Relaxed structures: Sn2S3Se

Sheets with different numbers of (100) layers were taken from layered Sn2S3Se, stacked as in the bulk. Indices refer to the conventional cell of the ordered crystal (Pm). On the hexagonal axes of the simpler crystal in which S and Se aren't told apart, (100) is of the type {0001}. Each sheet stands free in vacuum, and its atoms and in-plane lattice relaxed.

A sheet of Sn2S3Se (Pm), 1 layer, relaxed in PBE+D3(BJ) (GPAW):
6
Lattice="6.3994 0 0 0 3.7004 0 0 0 16.0961" pbc="T T F"
S 1.065 0 6.498
S 4.269 1.85 6.506
Sn 3.191 0 7.977
Sn 0.01 1.85 7.973
S 2.128 1.85 9.441
Se 5.336 0 9.612

A sheet of Sn2S3Se (Pm), 3 layers, relaxed in PBE+D3(BJ) (GPAW):
18
Lattice="6.4067 0 0 0 3.7043 0 0 0 27.803" pbc="T T F"
S 1.066 0 6.465
S 4.267 1.852 6.474
Sn 3.19 0 7.946
Sn 0.007 1.852 7.935
S 2.126 1.852 9.407
Se 5.339 0 9.569
S 1.079 0 12.351
S 4.263 1.852 12.368
Sn 3.193 0 13.844
Sn 0.012 1.852 13.814
S 2.124 1.852 15.299
Se 5.351 0 15.452
S 1.082 0 18.24
S 4.273 1.852 18.254
Sn 3.2 0 19.728
Sn 0.018 1.852 19.706
S 2.133 1.852 21.185
Se 5.355 0 21.347
